Relaxed structures: Tl2PdHgCl6

In Tl2PdHgCl6, every Cl atom was replaced by F, Br or I. Each began in the structure of Tl2PdHgCl6, and the atoms and the lattice relaxed within its symmetry.

Tl2PdHgCl6 (C2/m), relaxed in r2SCAN+SOC:
{"group": "C2/m", "cell": {"a": 11.67, "b": 6.93, "c": 8.057, "beta": 117.13}, "sites": [["Cl", "4i", 0.2216, 0, 0.1241], ["Cl", "8j", 0.0539, 0.2639, 0.3438], ["Hg", "2a", 0, 0, 0], ["Pd", "2d", 0, 0.5, 0.5], ["Tl", "4i", 0.2122, 0, 0.6938]]}

Tl2PdHgF6 (C2/m), relaxed in PBEsol (doubtful: two programs disagree under PBEsol):
{"group": "C2/m", "cell": {"a": 11.829, "b": 6.138, "c": 4.93, "beta": 103.3}, "sites": [["F", "4i", 0.1711, 0, 0.2168], ["F", "8j", 0.0902, 0.2756, 0.7395], ["Hg", "2a", 0, 0, 0], ["Pd", "2d", 0, 0.5, 0.5], ["Tl", "4i", 0.2191, 0.5, 0.2238]]}

Tl2PdHgF6 (C2/m), relaxed in r2SCAN+SOC:
{"group": "C2/m", "cell": {"a": 11.963, "b": 6.095, "c": 4.921, "beta": 103.15}, "sites": [["F", "4i", 0.1693, 0, 0.2147], ["F", "8j", 0.0919, 0.272, 0.7336], ["Hg", "2a", 0, 0, 0], ["Pd", "2d", 0, 0.5, 0.5], ["Tl", "4i", 0.2207, 0.5, 0.2263]]}

Tl2PdHgBr6 (C2/m), relaxed in PBEsol:
{"group": "C2/m", "cell": {"a": 11.786, "b": 7.194, "c": 8.239, "beta": 116.75}, "sites": [["Br", "4i", 0.2338, 0, 0.1401], ["Br", "8j", 0.0589, 0.2618, 0.3423], ["Hg", "2a", 0, 0, 0], ["Pd", "2d", 0, 0.5, 0.5], ["Tl", "4i", 0.2057, 0, 0.6982]]}

Tl2PdHgBr6 (C2/m), relaxed in r2SCAN+SOC:
{"group": "C2/m", "cell": {"a": 12.003, "b": 7.318, "c": 8.469, "beta": 116.67}, "sites": [["Br", "4i", 0.2276, 0, 0.1254], ["Br", "8j", 0.0573, 0.2633, 0.3437], ["Hg", "2a", 0, 0, 0], ["Pd", "2d", 0, 0.5, 0.5], ["Tl", "4i", 0.2059, 0, 0.6899]]}

Tl2PdHgI6 (C2/m), relaxed in PBEsol:
{"group": "C2/m", "cell": {"a": 12.285, "b": 7.729, "c": 8.685, "beta": 116.28}, "sites": [["Hg", "2a", 0, 0, 0], ["I", "4i", 0.2416, 0, 0.1436], ["I", "8j", 0.0624, 0.2623, 0.3406], ["Pd", "2d", 0, 0.5, 0.5], ["Tl", "4i", 0.1956, 0, 0.6958]]}

Tl2PdHgI6 (C2/m), relaxed in r2SCAN+SOC:
{"group": "C2/m", "cell": {"a": 12.558, "b": 7.94, "c": 9.02, "beta": 115.44}, "sites": [["Hg", "2a", 0, 0, 0], ["I", "4i", 0.2319, 0, 0.1204], ["I", "8j", 0.0607, 0.2656, 0.3429], ["Pd", "2d", 0, 0.5, 0.5], ["Tl", "4i", 0.1936, 0, 0.6788]]}

Tl2PdHgBr6 (C2/m), held on the lattice of Tl2PdHgCl6, relaxed in r2SCAN:
{"group": "C2/m", "cell": {"a": 11.715, "b": 6.933, "c": 8.032, "beta": 117.19}, "sites": [["Br", "4i", 0.239, 0, 0.1419], ["Br", "8j", 0.0586, 0.2565, 0.335], ["Hg", "2a", 0, 0, 0], ["Pd", "2d", 0, 0.5, 0.5], ["Tl", "4i", 0.2144, 0, 0.714]]}

Tl2PdHgBr6 (C2/m), held on the lattice of Tl2PdHgCl6, relaxed in PBEsol:
{"group": "C2/m", "cell": {"a": 11.471, "b": 6.832, "c": 7.928, "beta": 116.36}, "sites": [["Br", "4i", 0.2438, 0, 0.149], ["Br", "8j", 0.0624, 0.2553, 0.3362], ["Hg", "2a", 0, 0, 0], ["Pd", "2d", 0, 0.5, 0.5], ["Tl", "4i", 0.21, 0, 0.7157]]}

Tl2PdHgBr6 (C2/m), held on the lattice of Tl2PdHgCl6, relaxed in r2SCAN+SOC:
{"group": "C2/m", "cell": {"a": 11.672, "b": 6.93, "c": 8.056, "beta": 117.15}, "sites": [["Br", "4i", 0.2386, 0, 0.1396], ["Br", "8j", 0.0591, 0.2563, 0.3356], ["Hg", "2a", 0, 0, 0], ["Pd", "2d", 0, 0.5, 0.5], ["Tl", "4i", 0.2138, 0, 0.7123]]}
